Relaxed structures: Li2TlAsS4

In Li2TlAsS4, one Li atom in 8 was replaced by Mg, Hg or Pb. All runs used one cell of 32 atoms, in which the atoms and the lattice relaxed.

Li2TlAsS4 (I-42m), relaxed in r2SCAN:
{"group": "I-42m", "cell": {"a": 6.634, "c": 8.245}, "sites": [["As", "2b", 0, 0, 0.5], ["Li", "4d", 0, 0.5, 0.25], ["S", "8i", 0.1909, 0.1909, 0.3499], ["Tl", "2a", 0, 0, 0]]}

Li2TlAsS4 (I-42m), relaxed in r2SCAN+SOC:
{"group": "I-42m", "cell": {"a": 6.627, "c": 8.236}, "sites": [["As", "2b", 0, 0, 0.5], ["Li", "4d", 0, 0.5, 0.25], ["S", "8i", 0.1912, 0.1912, 0.3499], ["Tl", "2a", 0, 0, 0]]}

Mg substituting for Li in Li2TlAsS4 (I-42m), 1 in 8, relaxed in r2SCAN:
{"group": "I-4", "cell": {"a": 9.376, "c": 16.595}, "sites": [["As", "8g", 0.245, 0.7514, 0.1244], ["Li", "2a", 0, 0, 0], ["Li", "2b", 0, 0, 0.5], ["Li", "2d", 0, 0.5, 0.75], ["Li", "4e", 0, 0, 0.2463], ["Li", "4f", 0, 0.5, 0.5019], ["Mg", "2c", 0, 0.5, 0.25], ["S", "8g", 0.0519, 0.7489, 0.0498], ["S", "8g", 0.0545, 0.2543, 0.2987], ["S", "8g", 0.0584, 0.2488, 0.7984], ["S", "8g", 0.0631, 0.7525, 0.5486], ["Tl", "8g", 0.2423, 0.2547, 0.6227]]}

Mg substituting for Li in Li2TlAsS4 (I-42m), 1 in 8, relaxed in PBEsol:
{"group": "I-4", "cell": {"a": 9.311, "c": 16.133}, "sites": [["As", "8g", 0.2459, 0.7514, 0.1242], ["Li", "2a", 0, 0, 0], ["Li", "2b", 0, 0, 0.5], ["Li", "2d", 0, 0.5, 0.75], ["Li", "4e", 0, 0, 0.2449], ["Li", "4f", 0, 0.5, 0.5022], ["Mg", "2c", 0, 0.5, 0.25], ["S", "8g", 0.0488, 0.7484, 0.0488], ["S", "8g", 0.0517, 0.2516, 0.2975], ["S", "8g", 0.0557, 0.2496, 0.7968], ["S", "8g", 0.06, 0.752, 0.5461], ["Tl", "8g", 0.2418, 0.2548, 0.6229]]}

Mg substituting for Li in Li2TlAsS4 (I-42m), 1 in 8, relaxed in r2SCAN+SOC:
{"group": "I-4", "cell": {"a": 9.37, "c": 16.575}, "sites": [["As", "8g", 0.245, 0.7514, 0.1244], ["Li", "2a", 0, 0, 0], ["Li", "2b", 0, 0, 0.5], ["Li", "2d", 0, 0.5, 0.75], ["Li", "4e", 0, 0, 0.2463], ["Li", "4f", 0, 0.5, 0.5019], ["Mg", "2c", 0, 0.5, 0.25], ["S", "8g", 0.0515, 0.7489, 0.0499], ["S", "8g", 0.054, 0.2542, 0.299], ["S", "8g", 0.058, 0.2489, 0.7985], ["S", "8g", 0.0627, 0.7524, 0.5487], ["Tl", "8g", 0.242, 0.255, 0.6226]]}

Hg substituting for Li in Li2TlAsS4 (I-42m), 1 in 8, relaxed in r2SCAN:
{"group": "I-4", "cell": {"a": 9.468, "c": 16.523}, "sites": [["As", "8g", 0.2383, 0.7447, 0.6212], ["Hg", "2c", 0, 0.5, 0.25], ["Li", "2a", 0, 0, 0], ["Li", "2b", 0, 0, 0.5], ["Li", "2d", 0, 0.5, 0.75], ["Li", "4e", 0, 0, 0.2395], ["Li", "4f", 0, 0.5, 0.0108], ["S", "8g", 0.054, 0.7399, 0.5421], ["S", "8g", 0.0608, 0.2235, 0.3089], ["S", "8g", 0.0611, 0.2547, 0.7998], ["S", "8g", 0.0659, 0.7531, 0.0517], ["Tl", "8g", 0.2485, 0.7491, 0.8751]]}

Hg substituting for Li in Li2TlAsS4 (I-42m), 1 in 8, relaxed in PBEsol:
{"group": "I-4", "cell": {"a": 9.338, "c": 16.135}, "sites": [["As", "8g", 0.245, 0.2501, 0.8774], ["Hg", "2c", 0, 0.5, 0.25], ["Li", "2a", 0, 0, 0], ["Li", "2b", 0, 0, 0.5], ["Li", "2d", 0, 0.5, 0.75], ["Li", "4e", 0, 0, 0.2418], ["Li", "4f", 0, 0.5, 0.0039], ["S", "8g", 0.0511, 0.2443, 0.3042], ["S", "8g", 0.0527, 0.7523, 0.0479], ["S", "8g", 0.0548, 0.7481, 0.5456], ["S", "8g", 0.0562, 0.2508, 0.7952], ["Tl", "8g", 0.2425, 0.7464, 0.8772]]}

Hg substituting for Li in Li2TlAsS4 (I-42m), 1 in 8, relaxed in r2SCAN+SOC:
{"group": "I-4", "cell": {"a": 9.456, "c": 16.506}, "sites": [["As", "8g", 0.2386, 0.7448, 0.6213], ["Hg", "2c", 0, 0.5, 0.25], ["Li", "2a", 0, 0, 0], ["Li", "2b", 0, 0, 0.5], ["Li", "2d", 0, 0.5, 0.75], ["Li", "4e", 0, 0, 0.2396], ["Li", "4f", 0, 0.5, 0.011], ["S", "8g", 0.0538, 0.7402, 0.5423], ["S", "8g", 0.0605, 0.2247, 0.3087], ["S", "8g", 0.0607, 0.2546, 0.7997], ["S", "8g", 0.0656, 0.7533, 0.0516], ["Tl", "8g", 0.2484, 0.7489, 0.8754]]}

Pb substituting for Li in Li2TlAsS4 (I-42m), 1 in 8, relaxed in r2SCAN:
32
Lattice="-6.5649 -6.6589 0 -6.7409 6.8347 0 0.088 -6.7468 -8.2778" pbc="T T T"
Tl -6.572 -6.635 -8.273
Tl -6.657 0.06 -8.273
S -4.515 -8.748 -7.11
S -1.974 -4.661 -7.11
S -8.631 -4.508 -7.073
S -4.599 -2.067 -7.073
Li -9.897 -6.617 -6.593
Li -6.615 -3.287 -6.234
Li -3.244 -6.705 -6.135
Pb -6.527 -10.034 -5.512
S -5.346 -5.336 -5.418
S -7.884 -1.238 -5.418
S -8.125 -7.634 -5.299
S -11.67 -5.599 -5.299
As -6.641 -6.529 -4.128
Tl -9.776 -3.307 -4.074
Tl -3.454 -3.268 -4.074
As -6.588 -0.046 -4.128
S -12.102 -1.161 -3.094
S -7.868 1.421 -3.094
S -7.798 -5.286 -2.751
S -5.432 -1.289 -2.751
Li -3.332 0.042 -2.164
Li -9.985 0.13 -2.199
Li -6.703 3.459 -1.927
Li -6.615 -3.287 -1.845
S -2.001 -2.037 -1.358
S -4.664 2.121 -1.358
S -4.519 -4.659 -1.308
S -8.711 -1.916 -1.308
As -3.254 -3.333 -0.071
As -9.976 -3.242 -0.071

Pb substituting for Li in Li2TlAsS4 (I-42m), 1 in 8, relaxed in PBEsol:
32
Lattice="-6.519 -6.6082 0 -6.676 6.7652 0 0.0785 -6.6867 -8.0166" pbc="T T T"
Tl -6.529 -6.572 -8.015
Tl -6.599 0.038 -8.015
S -4.517 -8.647 -6.879
S -1.936 -4.652 -6.879
S -8.544 -4.487 -6.803
S -4.584 -2.047 -6.803
Li -9.824 -6.571 -6.513
Li -3.226 -6.649 -5.961
Li -6.564 -3.267 -5.991
S -5.28 -5.287 -5.285
S -7.849 -1.247 -5.285
Pb -6.486 -9.953 -5.246
S -8.111 -7.59 -5.158
S -11.536 -5.552 -5.158
As -6.606 -6.476 -4.001
Tl -9.703 -3.281 -3.957
Tl -3.425 -3.253 -3.957
As -6.522 -0.057 -4.001
S -11.998 -1.204 -2.973
S -7.806 1.435 -2.973
S -7.764 -5.216 -2.625
S -5.364 -1.318 -2.625
Li -3.305 0.037 -2.167
Li -9.902 0.116 -2.181
Li -6.643 3.42 -1.798
Li -6.564 -3.267 -1.713
S -4.501 -4.655 -1.276
S -1.98 -1.997 -1.349
S -8.627 -1.878 -1.276
S -4.629 2.071 -1.349
As -3.234 -3.3 -0.063
As -9.895 -3.234 -0.063

Pb substituting for Li in Li2TlAsS4 (I-42m), 1 in 8, relaxed in r2SCAN+SOC:
32
Lattice="-6.5572 -6.6575 0 -6.7321 6.8324 0 0.0874 -6.7449 -8.272" pbc="T T T"
Tl -6.563 -6.639 -8.271
Tl -6.651 0.065 -8.271
S -4.512 -8.752 -7.112
S -1.969 -4.654 -7.112
S -8.616 -4.511 -7.078
S -4.597 -2.063 -7.078
Li -9.885 -6.616 -6.592
Li -6.607 -3.287 -6.233
Li -3.241 -6.703 -6.127
Pb -6.519 -10.032 -5.511
S -5.339 -5.33 -5.409
S -7.875 -1.244 -5.409
S -8.119 -7.627 -5.28
S -11.652 -5.604 -5.28
As -6.633 -6.52 -4.119
Tl -9.773 -3.302 -4.068
Tl -3.44 -3.272 -4.068
As -6.58 -0.054 -4.119
S -5.351 -7.971 -3.074
S -7.862 1.397 -3.074
S -7.793 -5.271 -2.753
S -5.421 -1.303 -2.753
Li -3.328 0.042 -2.176
Li -9.973 0.129 -2.192
Li -6.694 3.458 -1.947
Li -6.607 -3.287 -1.832
S -1.988 -2.034 -1.359
S -4.669 2.117 -1.359
S -4.507 -4.657 -1.31
S -8.707 -1.917 -1.31
As -3.244 -3.33 -0.076
As -9.97 -3.244 -0.076
